Relaxed structures: In2AlN2As

One point defect at a time was put into In2AlN2As: Al vacancy; N-on-As antisite; F interstitial. The perfect cell has 30 atoms. Its lattice was held, and the atoms relaxed.

A neutral Al vacancy in In2AlN2As (Imm2), 30-atom cell, relaxed in r2SCAN:
29
Lattice="-5.5318 5.293 -2.6461 -5.5318 -5.293 -2.6461 -7.3757 0 5.2922" pbc="T T T"
In -9.199 1.853 -2.532
In -5.501 1.871 -2.503
In -9.281 -1.853 -2.429
In -5.471 -1.832 -2.421
N -11.105 1.653 -1.39
As -7.312 5.251 -1.4
N -11.146 -1.686 -1.289
N -7.359 -1.651 -1.295
N -7.323 1.61 -1.329
N -3.676 -1.632 -1.178
N -3.742 1.66 -1.141
Al -11.247 0.007 -0.53
Al -7.371 -0.018 -0.419
Al -3.695 0 -0.253
In -7.447 -3.263 0.174
In -11.085 3.19 0.176
In -7.404 3.166 0.173
In -11.045 -3.251 0.28
As -16.151 -0.065 0.993
As -13.229 -0.026 0.978
As -9.342 0.355 1.016
N -9.256 2.39 1.143
N -9.22 -2.895 1.24
As -5.57 -0.002 1.29
N -12.853 -3.61 1.545
N -12.85 3.629 1.452
In -9.189 -1.752 2.947
In -9.211 2.136 3.251
Al -7.208 -0.017 4.999

A neutral Al vacancy in In2AlN2As (Imm2), 30-atom cell, relaxed in PBEsol:
29
Lattice="-5.5102 5.2887 -2.6429 -5.5102 -5.2887 -2.6429 -7.347 0 5.2858" pbc="T T T"
In -9.164 1.852 -2.532
In -5.479 1.868 -2.496
In -9.243 -1.846 -2.432
In -5.454 -1.822 -2.416
N -11.063 1.659 -1.395
As -7.26 5.243 -1.392
N -11.106 -1.695 -1.294
N -7.336 -1.662 -1.294
N -7.302 1.61 -1.332
N -3.664 -1.634 -1.178
N -3.731 1.668 -1.14
Al -11.225 0.006 -0.548
Al -7.351 -0.022 -0.419
Al -3.676 0.004 -0.254
In -7.423 -3.259 0.174
In -11.035 3.184 0.177
In -7.385 3.152 0.174
In -10.997 -3.24 0.282
As -16.017 -0.062 0.979
As -13.246 -0.023 0.964
As -9.331 0.343 1.022
N -9.224 2.373 1.144
N -9.181 -2.913 1.266
As -5.551 0.002 1.298
N -12.79 -3.595 1.548
N -12.789 3.619 1.453
In -9.149 -1.735 2.951
In -9.17 2.151 3.254
Al -7.157 -0.014 4.983

A neutral N-on-As antisite in In2AlN2As (Imm2), 30-atom cell, relaxed in r2SCAN:
30
Lattice="-5.5318 5.293 -2.6461 -5.5318 -5.293 -2.6461 -7.3757 0 5.2922" pbc="T T T"
As -9.261 0 -4.142
In -5.493 -2.01 -2.47
In -5.493 2.01 -2.47
In -9.142 -1.919 -2.388
In -9.142 1.919 -2.388
N -11.037 -1.712 -1.227
N -7.264 -1.638 -1.161
N -7.264 1.638 -1.161
N -11.037 1.712 -1.227
N -3.752 -1.656 -1.138
N -3.752 1.656 -1.138
Al -14.774 0 -0.399
Al -11.018 0 -0.359
Al -7.061 0 -0.166
Al -3.973 0 -0.158
In -11.079 -3.558 -0.026
In -11.079 3.558 -0.026
In -7.364 -3.347 0.213
In -7.364 3.347 0.213
N -5.525 0 1.028
As -12.9 0 1.153
As -9.115 0 1.151
As -1.935 0 1.151
N -12.911 -3.65 1.304
N -9.287 -3.646 1.336
N -12.911 3.65 1.304
N -9.287 3.646 1.336
In -9.323 -1.955 2.835
In -9.323 1.955 2.835
Al -7.443 0 4.862

A neutral N-on-As antisite in In2AlN2As (Imm2), 30-atom cell, relaxed in PBEsol:
30
Lattice="-5.5102 5.2887 -2.6429 -5.5102 -5.2887 -2.6429 -7.347 0 5.2858" pbc="T T T"
As -9.229 0 -4.134
In -5.47 -2.017 -2.464
In -5.47 2.017 -2.464
In -9.105 -1.919 -2.383
In -9.105 1.919 -2.383
N -10.995 -1.718 -1.227
N -7.237 -1.642 -1.162
N -7.237 1.642 -1.162
N -10.995 1.718 -1.227
N -3.734 -1.661 -1.137
N -3.734 1.661 -1.137
Al -14.714 0 -0.403
Al -10.978 0 -0.365
Al -7.033 0 -0.166
Al -3.958 0 -0.158
In -11.035 -3.557 -0.028
In -11.035 3.557 -0.028
In -7.336 -3.341 0.214
In -7.336 3.341 0.214
N -5.503 0 1.04
As -12.85 0 1.165
As -9.082 0 1.155
As -1.924 0 1.155
N -12.86 -3.638 1.295
N -9.251 -3.635 1.332
N -12.86 3.638 1.295
N -9.251 3.635 1.332
In -9.288 -1.959 2.831
In -9.288 1.959 2.831
Al -7.417 0 4.845

A neutral F interstitial in In2AlN2As (Imm2), 30-atom cell, relaxed in r2SCAN:
31
Lattice="-5.5318 5.293 -2.6461 -5.5318 -5.293 -2.6461 -7.3757 0 5.2922" pbc="T T T"
As -9.085 0 -4.137
In -9.148 -1.955 -2.412
In -5.466 -2.033 -2.355
In -9.148 1.955 -2.412
In -5.466 2.033 -2.355
F -12.854 0 -1.283
N -10.966 -1.72 -1.239
N -7.322 -1.659 -1.221
N -3.625 -1.69 -1.193
N -10.966 1.72 -1.239
N -7.322 1.659 -1.221
N -3.625 1.69 -1.193
Al -11.165 0 -0.471
Al -14.532 0 -0.447
Al -7.332 0 -0.365
Al -3.633 0 -0.379
In -10.994 -3.301 0.241
In -7.329 -3.272 0.22
In -10.994 3.301 0.241
In -7.329 3.272 0.22
As -1.76 0 1.142
As -9.252 0 1.166
As -5.488 0 1.217
N -12.847 -3.61 1.414
N -9.196 -3.566 1.437
As -12.834 0 1.412
N -12.847 3.61 1.414
N -9.196 3.566 1.437
In -9.176 -1.954 2.883
In -9.176 1.954 2.883
Al -7.297 0 4.883

A neutral F interstitial in In2AlN2As (Imm2), 30-atom cell, relaxed in PBEsol:
31
Lattice="-5.5102 5.2887 -2.6429 -5.5102 -5.2887 -2.6429 -7.347 0 5.2858" pbc="T T T"
As -9.053 0 -4.124
In -9.113 -1.959 -2.408
In -5.443 -2.036 -2.353
In -9.113 1.959 -2.408
In -5.443 2.036 -2.353
F -12.805 0 -1.282
N -10.924 -1.726 -1.239
N -7.291 -1.663 -1.229
N -3.61 -1.697 -1.194
N -10.924 1.726 -1.239
N -7.291 1.663 -1.229
N -3.61 1.697 -1.194
Al -11.111 0 -0.471
Al -14.486 0 -0.445
Al -7.299 0 -0.374
Al -3.617 0 -0.387
In -10.952 -3.293 0.244
In -7.301 -3.254 0.223
In -10.952 3.293 0.244
In -7.301 3.254 0.223
As -9.213 0 1.17
As -5.464 0 1.224
As -1.755 0 1.156
N -12.798 -3.6 1.408
N -9.161 -3.557 1.435
As -12.783 0 1.413
N -12.798 3.6 1.408
N -9.161 3.557 1.435
In -9.14 -1.956 2.882
In -9.14 1.956 2.882
Al -7.274 0 4.87
